Sc3Hf2AlRh6 (Immm)

This crystal was derived from ScZrRh2 (Fm-3m) by replacing Zr by Hf, then replacing 33.3% of the Hf by Al in an ordered pattern.

Method
The geometry is from PBEsol (our DFT code, 420 eV cutoff) under symmetry constraints. Values from the hybrid HSE06 (our DFT code), the machine-learned potential SevenNet-l3i5 and r2SCAN (our DFT code) follow a separate relaxation.

Computing times, on virtual CPUs of a shared AMD EPYC server
Method | k-points | One run
PBEsol (our DFT code) | 7×7×7 | 66 s on 1 CPU
r2SCAN (our DFT code) | 7×7×7 | 73 s on 1 CPU
TM (VASP) | 7×7×7 | not given
HSE06 (our DFT code) | 7×7×7 | 50 s on 16 CPUs
SevenNet-l3i5 | n/a | under 1 s on 1 CPU
One run is the wall time to compute the 12-atom cell from scratch, at fixed geometry with those k-points, plus any analysis of its bands, orbitals and charges, which differs between methods.

HSE06 tends to make a metal's bands too wide and its moments too large, so a GGA is often nearer to measurement. The density of states is a broadened average over interpolated bands, and can be 20% or more from the value at the Fermi level itself.

Structure
{"space_group": "Immm (No. 71)", "abc_angstrom": [4.518, 6.258, 13.538], "angles": [90, 90, 90], "sites": [["Sc", "2a", 0, 0, 0], ["Sc", "4i", 0, 0, 0.3397], ["Al", "2d", 0, 0.5, 0], ["Hf", "4j", 0.5, 0, 0.1677], ["Rh", "4h", 0.5, 0.2493, 0], ["Rh", "8l", 0, 0.2512, 0.1652]]}

Stability
At 0 K, PBEsol finds it unstable against strain, though HSE06 finds no imaginary vibration at the zone centre.

Properties
Formation energy (eV/atom): PBEsol gives −0.961, HSE06 gives −1.196, SevenNet-l3i5 gives −1.012, r2SCAN gives −1.040
Volume per atom (Å³): PBEsol gives 15.95, HSE06 gives 16.22, SevenNet-l3i5 gives 16.59, r2SCAN gives 16.27
Density of states within 0.4 eV of E_F (states/eV per atom): PBEsol gives 0.59, HSE06 gives 0.43, r2SCAN gives 0.55

It has no band gap in PBEsol. It has none in HSE06 either.